Crystal record: Ga2AlAsP2 (C2)

This crystal was derived from Ga2AlSb3 (F222; itself made from GaSb by substitution) by replacing Sb by As, then replacing 66.7% of the As by P in an ordered pattern.

The geometry is from PBEsol (VASP, 450 eV cutoff) under symmetry constraints. Values from the machine-learned potential SevenNet-0 follow a separate relaxation.

Computing times, on virtual CPUs of a shared Intel Xeon server
Method | k-points | One run
PBEsol (VASP) | 14×14×14 | 3.2 min on 4 CPUs
SevenNet-0 | n/a | under 1 s on 1 CPU
One run is the wall time to compute the 6-atom cell from scratch, at fixed geometry with those k-points, plus any analysis of its bands, orbitals and charges, which differs between methods.

A machine-learned potential finds that this structure, once disturbed, distorts and gains at least 22 meV per atom. The formation energy's elemental references include orthorhombic P. The density of states is a broadened average over interpolated bands, and can be 20% or more from the value at the Fermi level itself.

The crystal is monoclinic (C2). Its primitive cell in fractional coordinates:
a, b, c = 2.792, 3.721, 10.503 Å; α, β, γ = 87.18°, 97.64°, 111.76°
Al 0.7547 0.5 0.5094
Ga 0.4171 0.5 0.8342
Ga 0.0786 0.5 0.1572
P 0.9986 0 0.9972
P 0.332 0 0.664
As 0.669 0 0.3381

At 0 K, SevenNet-0 finds it unstable, with imaginary vibration at the zone centre (down to 88i cm⁻¹).

Property | PBEsol | SevenNet-0
Formation energy (eV/atom) | −0.047 | 0.005
Volume per atom (Å³) | 16.74 | 17.36
Density of states within 0.4 eV of E_F (states/eV per atom) | 0.33 | n/a

It has no band gap in PBEsol. r2SCAN in the program VASP has no result, as its cell changes shape by over a third as it relaxes.